Orthorhombic Hf7NbC2N2 from first principles

This crystal was built from Hf7TiC2N2 (Pmm2; itself made from Hf2N by substitution) by replacing Ti by Nb.

r2SCAN: meta-GGA DFT (VASP), gave the structure
HSE06: hybrid DFT (VASP), at the r2SCAN geometry
PBEsol: plane-wave DFT (VASP), relaxed for itself

Computing times, on virtual CPUs of a shared Intel Xeon server
Method | k-points | One run
r2SCAN (VASP) | 9×4×4 | 2.9 min on 4 CPUs
PBEsol (VASP) | 9×4×4 | 5.3 min on 1 CPU
SCAN (VASP) | 9×4×4 | 8.5 min on 2 CPUs
HSE06 (VASP) | 10×4×4 | 36 min on 16 CPUs
HSE12s (VASP) | 10×4×4 | 39 min on 16 CPUs
One run is the wall time to compute the 12-atom cell from scratch, at fixed geometry with those k-points, plus any analysis of its bands, orbitals and charges, which differs between methods. HSE06 (VASP) takes its exact exchange from every second k-point along each axis. HSE12s (VASP) takes its exact exchange from every second k-point along each axis.

The formation energy's elemental references include diamond-cubic C. HSE06 tends to make a metal's bands too wide and its moments too large, so a GGA is often nearer to measurement. The density of states is a broadened average over interpolated bands, and can be 20% or more from the value at the Fermi level itself. The k-mesh alone can make changes of about 3% in the density of states, so its trend here is hardly resolved.

The crystal is orthorhombic (Pmm2). Its primitive cell in JSON:
{"lattice_angstrom": [[3.2632, 0.0, 0.0], [0.0, 7.5939, 0.0], [0.0, 0.0, 7.4965]], "species": ["C", "C", "N", "N", "Nb", "Hf", "Hf", "Hf", "Hf", "Hf", "Hf", "Hf"], "fractional": [[0.0, 0.5, 0.5039], [0.5, 0.0, 0.4998], [0.0, 0.0, 0.0018], [0.5, 0.5, 0.9975], [0.5, 0.5, 0.7025], [0.0, 0.7038, 0.9936], [0.0, 0.2962, 0.9936], [0.5, 0.5, 0.2953], [0.0, 0.2044, 0.5058], [0.0, 0.7956, 0.5058], [0.5, 0.0, 0.2018], [0.5, 0.0, 0.7986]]}

Formation energy (eV/atom): r2SCAN gives −1.065, PBEsol gives −1.018
Volume per atom (Å³): r2SCAN gives 15.48, PBEsol gives 15.22
Density of states within 0.4 eV of E_F (states/eV per atom): r2SCAN gives 0.42, HSE06 gives 0.32, PBEsol gives 0.48

It has no band gap in r2SCAN, and the states at the Fermi level are mainly Hf d. It has none in HSE06 or HSE12s either.

At 0 K, the machine-learned potential MACE-MPA-0 finds it unstable against strain.